Relaxed structures: CuAsS

In CuAsS, one As atom in 8 was replaced by Si or Ge. All runs used one cell of 24 atoms, in which the atoms and the lattice relaxed.

Si substituting for As in CuAsS (Pnma), 1 in 8, relaxed in r2SCAN (VASP):
24
Lattice="-0.0011 3.7593 5.3895 -0.0011 -3.7593 5.3895 11.2996 0 -0.0022" pbc="T T T"
S 7.566 0.936 1.761
As 11.154 0.99 1.927
Cu 3.662 0.947 2.333
Cu 7.64 -0.94 3.056
As 0.148 -0.94 3.497
S 3.742 -0.94 3.622
S 9.437 2.819 4.428
S 9.41 -0.94 4.484
As 5.801 -0.94 4.572
As 5.803 2.819 4.553
Cu 1.878 2.819 4.951
Cu 1.966 -0.94 5.057
Cu 9.364 -2.842 5.755
Cu 9.364 0.963 5.755
As 5.5 -2.828 6.205
As 5.5 0.949 6.205
S 1.887 -2.839 6.307
S 1.887 0.959 6.307
S 7.565 0.944 7.151
As 11.153 0.89 7.317
Cu 3.661 0.932 7.722
Cu 7.637 -0.94 8.421
Si 0.122 -0.94 8.92
S 3.724 -0.94 9.017

Si substituting for As in CuAsS (Pnma), 1 in 8, relaxed in PBEsol (GPAW):
24
Lattice="0.0025 3.7469 5.3701 0.0025 -3.7469 5.3701 11.2466 0 0.0053" pbc="T T T"
S 7.545 0.933 1.77
As 11.089 0.991 1.924
Cu 3.634 0.942 2.34
Cu 7.615 -0.937 3.036
As 0.159 -0.937 3.486
S 3.713 -0.937 3.601
S 9.383 2.81 4.428
S 9.352 -0.937 4.483
As 5.791 2.81 4.535
As 5.787 -0.937 4.557
Cu 1.968 -0.937 5.046
Cu 1.892 2.81 4.955
Cu 9.315 -2.83 5.728
Cu 9.315 0.956 5.728
As 5.466 -2.82 6.189
As 5.466 0.947 6.189
S 1.895 -2.829 6.276
S 1.895 0.956 6.276
S 7.548 0.94 7.14
As 11.092 0.883 7.294
Cu 3.637 0.932 7.71
Cu 7.62 -0.937 8.384
Si 0.144 -0.937 8.897
S 3.698 -0.937 8.975

Ge substituting for As in CuAsS (Pnma), 1 in 8, relaxed in r2SCAN (VASP):
24
Lattice="-0.0008 3.7758 5.4011 -0.0008 -3.7758 5.4011 11.319 0 -0.0016" pbc="T T T"
S 7.566 0.945 1.771
As 11.163 0.973 1.904
Cu 3.67 0.951 2.343
Cu 7.646 -0.944 3.053
As 0.14 -0.944 3.478
S 3.749 -0.944 3.625
S 9.422 -0.944 4.482
S 9.394 2.832 4.469
As 5.808 -0.944 4.581
As 5.82 2.832 4.567
Cu 1.957 -0.944 5.046
Cu 1.991 2.832 5.051
Cu 9.357 -2.851 5.756
Cu 9.357 0.963 5.756
As 5.506 -2.838 6.216
As 5.506 0.951 6.216
S 1.895 -2.836 6.322
S 1.895 0.948 6.322
S 7.565 0.943 7.172
As 11.162 0.914 7.306
Cu 3.669 0.937 7.744
Cu 7.643 -0.944 8.436
Ge 0.178 -0.944 8.964
S 3.751 -0.944 9.032

Ge substituting for As in CuAsS (Pnma), 1 in 8, relaxed in PBEsol (GPAW):
24
Lattice="0.0025 3.7633 5.3811 0.0025 -3.7633 5.3811 11.2628 0 0.0054" pbc="T T T"
S 7.543 0.941 1.779
As 11.095 0.975 1.901
Cu 3.641 0.946 2.349
Cu 7.62 -0.941 3.034
As 0.15 -0.941 3.466
S 3.716 -0.941 3.602
S 9.361 -0.941 4.481
As 5.808 2.823 4.549
S 9.339 2.823 4.468
As 5.792 -0.941 4.565
Cu 1.957 -0.941 5.034
Cu 2.001 2.823 5.048
Cu 9.304 -2.837 5.73
Cu 9.304 0.955 5.73
As 5.471 -2.831 6.198
As 5.471 0.949 6.198
S 1.902 -2.824 6.29
S 1.902 0.943 6.29
S 7.546 0.94 7.16
As 11.098 0.906 7.282
Cu 3.644 0.936 7.73
Cu 7.624 -0.941 8.395
Ge 0.2 -0.941 8.94
S 3.726 -0.941 8.988
